Trigonal PbMn6Te7 from first principles

This crystal was derived from PbCd6Te7 (R3m; itself made from CdTe by substitution) by replacing Cd by Mn.

How was it computed?
PBEsol: plane-wave DFT (Quantum ESPRESSO), gave the structure
PET-OMat-S: machine-learned potential, relaxed for itself
r2SCAN: meta-GGA DFT (VASP), at the PBEsol geometry

Computing times, on virtual CPUs of a shared Intel Xeon server
Method | k-points | One run
PBEsol (Quantum ESPRESSO) | 8×8×8 | 22 min on 16 CPUs
r2SCAN (VASP) | 8×8×8 | not given
PET-OMat-S | n/a | under 1 s on 1 CPU
One run is the wall time to compute the 14-atom cell from scratch, at fixed geometry with those k-points, plus any analysis of its bands, orbitals and charges, which differs between methods.

A machine-learned potential finds that this structure, once disturbed, distorts and gains at least 25 meV per atom. Spin-orbit coupling is left out of the properties listed below, though the crystal holds Pb and Te. The formation energy's elemental references include antiferromagnetic fcc Mn. The spins were started parallel, and another order may lie lower.

Where are the atoms?
The crystal is trigonal (R3m). Its primitive cell in extended XYZ format, in Å:
14
Lattice="2.2263 3.856 0 -2.2263 3.856 0 0 -2.5707 26.0524" pbc="T T T"
Mn 0 0 0.205
Mn 0 0 22.827
Mn 0 5.141 14.431
Mn 0 0 10.954
Mn 0 2.571 7.368
Mn 0 5.141 3.77
Te 0 5.141 23.594
Te 0 0 20.156
Te 0 2.571 15.266
Te 0 5.141 11.778
Te 0 0 8.247
Te 0 2.571 4.65
Te 0 5.141 1.05
Pb 0 2.571 18.531

What does the calculation predict?
Property | Method and value
Band gap (eV) | r2SCAN gives 0.17
Formation energy (eV/atom) | PET-OMat-S gives −0.095
Spin moment per atom (μB) | r2SCAN gives 2.14
Volume per atom (Å³) | PET-OMat-S gives 34.18

What is known of its stability?
At 0 K, PET-OMat-S finds a vibration that is very soft or unstable. In PBEsol it is unstable against its elements.